Tetragonal AlLaRu2Ge2 from first principles

AlLaRu2Ge2 was built from MgLaRu2Ge2 (P4mm) by replacing Mg by Al.

How was it computed?
Structure relaxed by r2SCAN in our DFT code. Relaxed separately: the hybrid HSE06 (our DFT code).

Computing times, on virtual CPUs of a shared AMD EPYC server
Method | k-points | One run
r2SCAN (our DFT code) | 9×9×6 | 47 s on 1 CPU
r2SCAN+rVV10 (VASP) | 9×9×6 | not given
HSE06 (our DFT code) | 7×7×5 | 48 s on 4 CPUs
PBEsol+DMFT (w2dynamics) | 10×10×6 | not given
One run is the wall time to compute the 6-atom cell from scratch, at fixed geometry with those k-points, plus any analysis of its bands, orbitals and charges, which differs between methods. DMFT's k-points and times are for primitive cells, which can have fewer atoms, and one run covers its bands and all the iterations of its loop.

A machine-learned potential finds that this structure, once disturbed, distorts and gains at least 39 meV per atom. The plasma energy is the unscreened one, from the bands' slopes on the Fermi surface, which was sampled on a fine grid of its own, and not on the k-mesh. It is not the plasmon's energy, which is shifted by transitions between bands. Among metals that have been measured, Drude fits to optical data mostly come within 10% of such values for simple and noble metals. They are up to about 40% lower for transition metals and their compounds, and lower still for strongly correlated ones. The mean over directions is a root mean square. The product ρλ of resistivity and mean free path follows from the Fermi surface alone, which was sampled on a fine grid of its own, and not on the k-mesh. It assumes one mean free path λ for all electrons, and gives neither ρ nor λ by itself. The smaller it is, the less resistivity a thin film's or wire's surfaces add. As a guide to real films it is rough: among metals that have been measured, fits to resistivity against thickness match it for some, and are larger for most, at times tenfold. The mean over directions is a harmonic one, and can be far from the value in any one direction: here the values in the basal plane and along c differ by a factor of up to 1.9. HSE06 tends to make a metal's bands too wide and its moments too large, so a GGA is often nearer to measurement.

Where are the atoms?
Tetragonal, P4mm (No. 99), with a = 4.295 Å, c = 6.422 Å
Al 1b (1/2, 1/2, 0.414)
Ge 1a (0, 0, 0.461), 1b (1/2, 1/2, 0.860)
Ru 2c (0, 1/2, 0.647)
La 1a (0, 0, 0.004)

What is known of its stability?
At 0 K, the machine-learned potential PET-OMat-S finds it unstable against strain.

What does the calculation predict?
Property | Method and value
Formation energy (eV/atom) | r2SCAN gives −0.500, HSE06 gives −0.603
Volume per atom (Å³) | r2SCAN gives 19.74, HSE06 gives 19.37
Drude plasma energy (mean over directions), in eV | r2SCAN gives 3.16
Resistivity times mean free path, ρλ (mean over directions), in 10⁻¹⁶ Ω m² | r2SCAN gives 18.9

It has no band gap in r2SCAN. It has none in HSE06 either. Dynamical mean-field theory (PBEsol+DMFT in w2dynamics; U = 4.7 eV and J = 0.62 eV on Ru d; no 4f states) describes the paramagnet at 600 K. Such results depend on U and J. The paramagnet is a Fermi liquid. It has a mass enhancement of 1.1 and no large unscreened d moment.